Tetragonal SnWO5 from first principles

SnWO5 was modelled from HfWO5 (I4mm; itself made from Ta2O5 by substitution) by replacing Hf by Sn.

We optimised the atoms and lattice with plane-wave PBE in GPAW, keeping the symmetry. We then ran r2SCAN (VASP) on the result. For comparison we relaxed it with the machine-learned potential CHGNet 0.3.0.

Computing times, on virtual CPUs of a shared server
Method | k-points | One run
PBE (GPAW) | 8×8×8 | 1.9 min on 6 CPUs
r2SCAN (VASP) | 8×8×8 | not given
CHGNet 0.3.0 | n/a | under 1 s on 1 CPU
One run is the wall time to compute the 7-atom cell from scratch, at fixed geometry with those k-points, plus any analysis of its bands, orbitals and charges, which differs between methods.

A machine-learned potential finds that this structure, once disturbed, distorts and gains at least 68 meV per atom. Spin-orbit coupling is left out of the properties listed below, though the crystal holds W.

Property | Method and value
Band gap (eV) | PBE gives 2.10, r2SCAN gives 2.44
Formation energy (eV/atom) | PBE gives −1.719
Volume per atom (Å³) | PBE gives 18.94, CHGNet 0.3.0 gives 19.05

In PBE the gap is indirect; the valence edge is mainly O p; the conduction edge is mainly Sn s and W d.

At 0 K, CHGNet 0.3.0 finds it unstable, with imaginary vibration at the zone centre (down to 90i cm⁻¹).

The crystal is tetragonal (I4mm). Its primitive cell in fractional coordinates:
a, b, c = 6.003, 6.003, 6.003 Å; α, β, γ = 127.32°, 127.32°, 77.73°
O 0.0093 0.0093 0
O 0.4898 0.0082 0
O 0.0082 0.4898 0
O 0.0082 0.0082 0.5184
O 0.4898 0.4898 0.4816
Sn 0.7931 0.7931 0
W 0.2016 0.2016 0

Sn has 5 O at 2.00 to 2.02 Å; W has 5 O at 1.80 to 1.87 Å.